Relaxed structures: LaAg2O4

Biaxial strain was applied to LaAg2O4 in the (001) plane. Positive strain is tensile. Indices refer to the conventional cell of the ordered crystal (I41/a). The atoms and the rest of the lattice relaxed, so that the only stress is the imposed one.

LaAg2O4 (I41/a), relaxed in SG4 (VASP):
{"group": "I4_1/a", "origin": 2, "cell": {"a": 6.04, "c": 10.336}, "sites": [["Ag", "8c", 0, 0, 0], ["La", "4b", 0, 0.25, 0.625], ["O", "16f", 0.1483, 0.4504, 0.8219]]}

LaAg2O4 (I41/a), -1.5% biaxial strain in the (001) plane, relaxed in r2SCAN (VASP):
{"group": "I4_1/a", "origin": 2, "cell": {"a": 5.993, "c": 10.532}, "sites": [["Ag", "8c", 0, 0, 0], ["La", "4b", 0, 0.25, 0.625], ["O", "16f", 0.1446, 0.0495, 0.8227]]}

LaAg2O4 (I41/a), -1.5% biaxial strain in the (001) plane, relaxed in PBEsol (VASP):
{"group": "I4_1/a", "origin": 2, "cell": {"a": 5.95, "c": 10.461}, "sites": [["Ag", "8c", 0, 0, 0], ["La", "4b", 0, 0.25, 0.625], ["O", "16f", 0.1444, 0.4496, 0.8224]]}

LaAg2O4 (I41/a), -1.5% biaxial strain in the (001) plane, relaxed in SG4 (VASP):
{"group": "I4_1/a", "origin": 2, "cell": {"a": 5.95, "c": 10.462}, "sites": [["Ag", "8d", 0, 0, 0.5], ["La", "4a", 0, 0.25, 0.125], ["O", "16f", 0.1443, 0.0509, 0.3223]]}

LaAg2O4 (I41/a), -0.75% biaxial strain in the (001) plane, relaxed in r2SCAN (VASP):
{"group": "I4_1/a", "origin": 2, "cell": {"a": 6.039, "c": 10.47}, "sites": [["Ag", "8c", 0, 0, 0], ["La", "4b", 0, 0.25, 0.625], ["O", "16f", 0.1464, 0.0489, 0.8225]]}

LaAg2O4 (I41/a), -0.75% biaxial strain in the (001) plane, relaxed in PBEsol (VASP):
{"group": "I4_1/a", "origin": 2, "cell": {"a": 5.995, "c": 10.397}, "sites": [["Ag", "8d", 0, 0, 0.5], ["La", "4a", 0, 0.25, 0.125], ["O", "16f", 0.1464, 0.0497, 0.3222]]}

LaAg2O4 (I41/a), -0.75% biaxial strain in the (001) plane, relaxed in SG4 (VASP):
{"group": "I4_1/a", "origin": 2, "cell": {"a": 5.995, "c": 10.399}, "sites": [["Ag", "8c", 0, 0, 0], ["La", "4b", 0, 0.25, 0.625], ["O", "16f", 0.1464, 0.4498, 0.8221]]}

LaAg2O4 (I41/a), +0.75% biaxial strain in the (001) plane, relaxed in r2SCAN (VASP):
{"group": "I4_1/a", "origin": 2, "cell": {"a": 6.13, "c": 10.349}, "sites": [["Ag", "8c", 0, 0, 0], ["La", "4b", 0, 0.25, 0.625], ["O", "16f", 0.1496, 0.0476, 0.8219]]}

LaAg2O4 (I41/a), +0.75% biaxial strain in the (001) plane, relaxed in PBEsol (VASP):
{"group": "I4_1/a", "origin": 2, "cell": {"a": 6.086, "c": 10.271}, "sites": [["Ag", "8d", 0, 0, 0.5], ["La", "4a", 0, 0.25, 0.125], ["O", "16f", 0.15, 0.0484, 0.3217]]}

LaAg2O4 (I41/a), +0.75% biaxial strain in the (001) plane, relaxed in SG4 (VASP):
{"group": "I4_1/a", "origin": 2, "cell": {"a": 6.086, "c": 10.273}, "sites": [["Ag", "8d", 0, 0, 0.5], ["La", "4a", 0, 0.25, 0.125], ["O", "16f", 0.15, 0.0489, 0.3216]]}

LaAg2O4 (I41/a), +1.5% biaxial strain in the (001) plane, relaxed in r2SCAN (VASP):
{"group": "I4_1/a", "origin": 2, "cell": {"a": 6.176, "c": 10.289}, "sites": [["Ag", "8c", 0, 0, 0], ["La", "4b", 0, 0.25, 0.625], ["O", "16f", 0.151, 0.047, 0.8215]]}

LaAg2O4 (I41/a), +1.5% biaxial strain in the (001) plane, relaxed in PBEsol (VASP):
{"group": "I4_1/a", "origin": 2, "cell": {"a": 6.131, "c": 10.208}, "sites": [["Ag", "8d", 0, 0, 0.5], ["La", "4a", 0, 0.25, 0.125], ["O", "16f", 0.1516, 0.0478, 0.3214]]}

LaAg2O4 (I41/a), +1.5% biaxial strain in the (001) plane, relaxed in SG4 (VASP):
{"group": "I4_1/a", "origin": 2, "cell": {"a": 6.131, "c": 10.21}, "sites": [["Ag", "8d", 0, 0, 0.5], ["La", "4a", 0, 0.25, 0.125], ["O", "16f", 0.1516, 0.0483, 0.3212]]}

LaAg2O4 (I41/a), +1.5% biaxial strain in the (001) plane, other dimensions held, relaxed in r2SCAN (VASP):
{"group": "I4_1/a", "origin": 2, "cell": {"a": 6.176, "c": 10.411}, "sites": [["Ag", "8c", 0, 0, 0], ["La", "4b", 0, 0.25, 0.625], ["O", "16f", 0.1513, 0.0466, 0.8224]]}

LaAg2O4 (I41/a), +1.5% biaxial strain in the (001) plane, other dimensions held, relaxed in PBEsol (VASP):
{"group": "I4_1/a", "origin": 2, "cell": {"a": 6.131, "c": 10.334}, "sites": [["Ag", "8d", 0, 0, 0.5], ["La", "4a", 0, 0.25, 0.125], ["O", "16f", 0.1518, 0.0474, 0.3222]]}

LaAg2O4 (I41/a), +1.5% biaxial strain in the (001) plane, other dimensions held, relaxed in SG4 (VASP):
{"group": "I4_1/a", "origin": 2, "cell": {"a": 6.131, "c": 10.334}, "sites": [["Ag", "8d", 0, 0, 0.5], ["La", "4a", 0, 0.25, 0.125], ["O", "16f", 0.1518, 0.0479, 0.3221]]}
